Relaxed structures: CsLiHgF6

The Li and Hg atoms of CsLiHgF6 were arranged in different patterns on the sites that they share. All patterns used one cell of 18 atoms with 4 of these sites, and the atoms and the lattice relaxed.

CsLiHgF6 (P312), relaxed in r2SCAN (VASP):
{"group": "P312", "cell": {"a": 5.421, "c": 6.575}, "sites": [["Cs", "1a", 0, 0, 0], ["F", "6l", 0.0125, 0.387, 0.6778], ["Hg", "1f", "2/3", "1/3", 0.5], ["Li", "1d", "1/3", "2/3", 0.5]]}

CsLiHgF6 (P312), relaxed in PBEsol (VASP):
{"group": "P312", "cell": {"a": 5.458, "c": 6.459}, "sites": [["Cs", "1a", 0, 0, 0], ["F", "6l", 0.0096, 0.3863, 0.6813], ["Hg", "1f", "2/3", "1/3", 0.5], ["Li", "1d", "1/3", "2/3", 0.5]]}

CsLiHgF6 (P-31c), relaxed in PBEsol (VASP):
{"group": "P-31c", "cell": {"a": 5.458, "c": 12.911}, "sites": [["Cs", "2b", 0, 0, 0], ["F", "12i", 0.0097, 0.3864, 0.3407], ["Hg", "2d", "1/3", "2/3", 0.75], ["Li", "2c", "1/3", "2/3", 0.25]]}

CsLiHgF6 (P-31m), unstable to distortion according to a learned potential, relaxed in PBEsol (VASP):
{"group": "P-31m", "cell": {"a": 5.974, "c": 10.826}, "sites": [["Cs", "2e", 0, 0, 0.2037], ["F", "6k", 0, 0.3737, 0.6091], ["F", "6k", 0, 0.4496, 0.0875], ["Hg", "2d", "1/3", "2/3", 0.5], ["Li", "2c", "1/3", "2/3", 0]]}
